Zn2PdPt3Si4 (C2)

Zn2PdPt3Si4 was modelled from MgPt2Si2 (C2/m) by replacing Mg by Zn, then replacing 25% of the Pt by Pd in an ordered pattern.

How was it computed?
Structure relaxed by r2SCAN in a DFT program. Relaxed separately: PBEsol and the machine-learned potential PET-OMat-S.

Computing times, on virtual CPUs of a shared AMD EPYC server
Method | k-points | One run
r2SCAN | 6×6×6 | 2.4 min on 1 CPU
PBEsol | 6×6×6 | 94 s on 1 CPU
r2SCAN+SOC | 6×6×6 | 2.8 min on 2 CPUs
PET-OMat-S | n/a | under 1 s on 1 CPU
One run is the wall time to compute the 10-atom cell from scratch, at fixed geometry with those k-points, plus any analysis of its bands, orbitals and charges, which differs between methods.

The density of states is a broadened average over interpolated bands, and can be 20% or more from the value at the Fermi level itself.

Where are the atoms?
Monoclinic, C2 (No. 5), with a = 8.943 Å, b = 6.851 Å, c = 5.499 Å, β = 107.7°
Zn 4c (0.249, 0.246, 0.256)
Si 4c (0.110, 0.252, 0.728), 4c (0.114, 0.750, 0.226)
Pd 2b (0, 0.955, 1/2)
Pt 2a (0, 0.454, 0), 2b (0, 0.551, 1/2), 2a (0, 0.045, 0)

What does the calculation predict?
Formation energy (eV/atom): r2SCAN gives −0.499, PBEsol gives −0.508, PET-OMat-S gives −0.478
Volume per atom (Å³): r2SCAN gives 16.05, PBEsol gives 15.86, PET-OMat-S gives 16.38
Bulk modulus (GPa): PBEsol gives 153, PET-OMat-S gives 136
Density of states within 0.4 eV of E_F (states/eV per atom): r2SCAN gives 0.27, PBEsol gives 0.29
Shear modulus (GPa): PBEsol gives 58, PET-OMat-S gives 53
Debye temperature from elasticity (K): PBEsol gives 324, PET-OMat-S gives 309

It has no band gap in r2SCAN.

What is known of its stability?
At 0 K, r2SCAN finds no imaginary vibration at the zone centre. Its r2SCAN energy of mixing from ZnPt2Si2 and ZnPd2Si2 in the C2/m structure is −4 meV/atom.